Relaxed structures: CuZnAs

Biaxial strain was applied to CuZnAs in the (001) plane. Positive strain is tensile. The atoms and the rest of the lattice relaxed, so that the only stress is the imposed one.

CuZnAs (F-43m), -2% biaxial strain in the (001) plane, relaxed in PBEsol (VASP):
{"group": "I-4m2", "cell": {"a": 4.029, "c": 6.002}, "sites": [["As", "2a", 0, 0, 0], ["Cu", "2c", 0, 0.5, 0.25], ["Zn", "2d", 0, 0.5, 0.75]]}

CuZnAs (F-43m), -1% biaxial strain in the (001) plane, relaxed in PBEsol (VASP):
{"group": "I-4m2", "cell": {"a": 4.07, "c": 5.91}, "sites": [["As", "2a", 0, 0, 0], ["Cu", "2c", 0, 0.5, 0.25], ["Zn", "2d", 0, 0.5, 0.75]]}

CuZnAs (F-43m), +1% biaxial strain in the (001) plane, relaxed in PBEsol (VASP):
{"group": "I-4m2", "cell": {"a": 4.152, "c": 5.712}, "sites": [["As", "2a", 0, 0, 0], ["Cu", "2c", 0, 0.5, 0.25], ["Zn", "2d", 0, 0.5, 0.75]]}

CuZnAs (F-43m), +2% biaxial strain in the (001) plane, relaxed in PBEsol (VASP):
{"group": "I-4m2", "cell": {"a": 4.194, "c": 5.615}, "sites": [["As", "2a", 0, 0, 0], ["Cu", "2c", 0, 0.5, 0.25], ["Zn", "2d", 0, 0.5, 0.75]]}

CuZnAs (F-43m), +2% biaxial strain in the (001) plane, other dimensions held, relaxed in PBEsol (VASP):
{"group": "I-4m2", "cell": {"a": 4.194, "c": 5.814}, "sites": [["As", "2a", 0, 0, 0], ["Cu", "2c", 0, 0.5, 0.25], ["Zn", "2d", 0, 0.5, 0.75]]}
